Relaxed structures: MgIrLi2

The crystal structure of MgIrLi2 was changed from I4/mmm to I-4m2 or P4/mmm. The composition was held, and the atoms and the lattice relaxed within each structure's symmetry.

MgIrLi2 (I4/mmm), relaxed in optB86b-vdW (VASP):
{"group": "I4/mmm", "cell": {"a": 3.853, "c": 7.891}, "sites": [["Ir", "2b", 0, 0, 0.5], ["Li", "4d", 0, 0.5, 0.25], ["Mg", "2a", 0, 0, 0]]}

MgIrLi2 (I4/mmm), relaxed in mBEEF (VASP):
{"group": "I4/mmm", "cell": {"a": 3.811, "c": 7.71}, "sites": [["Ir", "2b", 0, 0, 0.5], ["Li", "4d", 0, 0.5, 0.25], ["Mg", "2a", 0, 0, 0]]}

MgIrLi2 (I4/mmm), relaxed in HSE06 (VASP):
{"group": "I4/mmm", "cell": {"a": 3.808, "c": 7.999}, "sites": [["Ir", "2b", 0, 0, 0.5], ["Li", "4d", 0, 0.5, 0.25], ["Mg", "2a", 0, 0, 0]]}

MgIrLi2 (I4/mmm), relaxed in LDA (SIESTA):
{"group": "I4/mmm", "cell": {"a": 3.802, "c": 7.627}, "sites": [["Ir", "2b", 0, 0, 0.5], ["Li", "4d", 0, 0.5, 0.25], ["Mg", "2a", 0, 0, 0]]}

MgIrLi2 (F-43m), relaxed in r2SCAN (GPAW):
{"group": "F-43m", "cell": {"a": 6.171}, "sites": [["Ir", "4d", 0.25, 0.25, 0.75], ["Li", "4b", 0, 0, 0.5], ["Li", "4c", 0.25, 0.25, 0.25], ["Mg", "4a", 0, 0, 0]]}

MgIrLi2 (F-43m), relaxed in mBEEF (VASP):
{"group": "F-43m", "cell": {"a": 6.101}, "sites": [["Ir", "4c", 0.25, 0.25, 0.25], ["Li", "4b", 0, 0, 0.5], ["Li", "4d", 0.25, 0.25, 0.75], ["Mg", "4a", 0, 0, 0]]}

MgIrLi2 (F-43m), relaxed in LDA (SIESTA):
{"group": "F-43m", "cell": {"a": 6.07}, "sites": [["Ir", "4c", 0.25, 0.25, 0.25], ["Li", "4b", 0, 0, 0.5], ["Li", "4d", 0.25, 0.25, 0.75], ["Mg", "4a", 0, 0, 0]]}

MgIrLi2 (P4/mmm), unstable to distortion according to a learned potential, relaxed in optB86b-vdW (VASP):
{"group": "P4/mmm", "cell": {"a": 3.786, "c": 4.144}, "sites": [["Ir", "1c", 0.5, 0.5, 0], ["Li", "2e", 0, 0.5, 0.5], ["Mg", "1a", 0, 0, 0]]}

MgIrLi2 (P4/mmm), unstable to distortion according to a learned potential, relaxed in r2SCAN (GPAW):
{"group": "P4/mmm", "cell": {"a": 3.764, "c": 4.181}, "sites": [["Ir", "1c", 0.5, 0.5, 0], ["Li", "2e", 0, 0.5, 0.5], ["Mg", "1a", 0, 0, 0]]}

MgIrLi2 (P4/mmm), unstable to distortion according to a learned potential, relaxed in HSE06 (VASP):
{"group": "P4/mmm", "cell": {"a": 3.737, "c": 4.211}, "sites": [["Ir", "1c", 0.5, 0.5, 0], ["Li", "2e", 0, 0.5, 0.5], ["Mg", "1a", 0, 0, 0]]}

MgIrLi2 (P4/mmm), unstable to distortion according to a learned potential, relaxed in LDA (SIESTA):
{"group": "P4/mmm", "cell": {"a": 3.739, "c": 3.993}, "sites": [["Ir", "1c", 0.5, 0.5, 0], ["Li", "2e", 0, 0.5, 0.5], ["Mg", "1a", 0, 0, 0]]}
